Relaxed structures: GeO2

One point defect at a time was put into GeO2: Ge vacancy; O interstitial. The perfect cell has 24 atoms. Its lattice was held, and the atoms relaxed.

A neutral Ge vacancy in GeO2 (P41212), 24-atom cell, spin-polarized, relaxed in HSE06:
{"group": "C2", "cell": {"a": 16.145, "b": 7.206, "c": 7.206, "beta": 116.51}, "sites": [["Ge", "2b", 0, 0.4757, 0.5], ["Ge", "4c", 0.1061, 0.7861, 0.8559], ["Ge", "4c", 0.1227, 0.2275, 0.3054], ["Ge", "4c", 0.2458, 0.0416, 0.7567], ["O", "4c", 0.008, 0.7987, 0.1563], ["O", "4c", 0.0426, 0.3347, 0.3668], ["O", "4c", 0.0674, 0.0526, 0.1125], ["O", "4c", 0.0912, 0.6075, 0.6771], ["O", "4c", 0.1435, 0.982, 0.7703], ["O", "4c", 0.1698, 0.3703, 0.1811], ["O", "4c", 0.2016, 0.7321, 0.0868], ["O", "4c", 0.2144, 0.1161, 0.5047]]}

A neutral Ge vacancy in GeO2 (P41212), 24-atom cell, spin-polarized, relaxed in r2SCAN+D3(BJ):
{"group": "C2", "cell": {"a": 15.698, "b": 6.965, "c": 6.965, "beta": 116.34}, "sites": [["Ge", "2b", 0, 0.4636, 0.5], ["Ge", "4c", 0.1033, 0.7931, 0.8501], ["Ge", "4c", 0.1247, 0.2224, 0.2896], ["Ge", "4c", 0.2447, 0.0539, 0.756], ["O", "4c", 0.0155, 0.7775, 0.1694], ["O", "4c", 0.038, 0.3164, 0.3511], ["O", "4c", 0.0736, 0.0368, 0.0946], ["O", "4c", 0.0954, 0.6014, 0.676], ["O", "4c", 0.1334, 0.9961, 0.7433], ["O", "4c", 0.1659, 0.3802, 0.1545], ["O", "4c", 0.2073, 0.7554, 0.0844], ["O", "4c", 0.2239, 0.1219, 0.498]]}

A neutral O interstitial in GeO2 (P41212), 24-atom cell, relaxed in HSE06:
25
Lattice="0 0 7.2058 -7.2058 0 0 -3.6029 -7.2238 3.6029" pbc="T T T"
O -3.807 -0.522 1.241
O -6.961 -3.838 2.066
Ge -3.603 -1.869 2.31
O -4.978 -2.196 3.335
O -2.284 -1.37 3.331
O -4.508 -5.299 3.624
Ge -6.184 -3.424 3.566
O -9.126 -5.735 4.08
O -5.717 -4.947 4.34
O -7.318 -2.875 4.747
Ge -3.375 -5.455 4.979
O -0.507 -0.101 5.072
O -3.32 -3.942 5.836
O -3.816 -6.853 5.918
Ge -7.376 -1.582 5.902
O -5.91 -1.325 6.809
O -1.422 -2.081 7.007
Ge -4.819 -0.005 7.147
Ge -4.988 -7.121 7.183
Ge -2.309 -3.566 7.212
O -5.92 -5.669 7.349
O -8.61 -5.036 7.423
Ge -7.232 -5.346 8.438
O -3.281 -3.331 8.636
O -7.462 -6.808 9.36

A neutral O interstitial in GeO2 (P41212), 24-atom cell, relaxed in r2SCAN:
25
Lattice="0 0 7.0461 -7.0461 0 0 -3.523 -7.1157 3.523" pbc="T T T"
O -3.711 -0.418 1.349
O -6.865 -3.741 2.006
Ge -3.545 -1.841 2.333
O -2.171 -1.406 3.321
O -4.446 -5.257 3.406
O -4.906 -2.158 3.389
Ge -6.105 -3.414 3.541
O -8.877 -5.556 3.866
O -5.662 -4.998 4.216
Ge -3.302 -5.341 4.768
O -7.204 -2.942 4.792
O -0.327 -0.092 4.921
O -3.316 -3.826 5.632
O -3.677 -6.78 5.681
Ge -7.199 -1.552 5.84
O -5.736 -1.342 6.768
O -1.477 -1.954 6.911
Ge -4.808 -7.019 6.993
Ge -2.317 -3.486 7.033
O -5.719 -5.545 7.145
O -8.45 -4.967 7.191
Ge -7.064 -5.264 8.211
O -3.316 -3.296 8.451
O -7.217 -6.763 9.105
Ge -8.173 -7.105 10.527

A neutral O interstitial in GeO2 (P41212), 24-atom cell, relaxed in r2SCAN+D3(BJ):
25
Lattice="0 0 6.9653 -6.9653 0 0 -3.4827 -7.034 3.4827" pbc="T T T"
O -3.661 -0.371 1.392
O -6.816 -3.676 1.973
Ge -3.515 -1.819 2.344
O -4.417 -5.216 3.313
O -2.117 -1.416 3.312
O -4.875 -2.125 3.402
Ge -6.069 -3.389 3.521
O -8.756 -5.456 3.767
O -5.626 -4.993 4.147
Ge -3.264 -5.267 4.669
O -7.144 -2.952 4.804
O -0.251 -0.087 4.854
O -3.312 -3.755 5.534
O -3.605 -6.719 5.574
Ge -7.109 -1.53 5.809
O -5.643 -1.347 6.736
Ge -4.718 -6.941 6.903
Ge -2.32 -3.435 6.946
O -1.494 -1.891 6.862
O -5.62 -5.46 7.042
O -8.373 -4.92 7.078
Ge -6.98 -5.201 8.092
O -3.324 -3.267 8.361
O -7.098 -6.711 8.978
Ge -8.044 -7.017 10.413
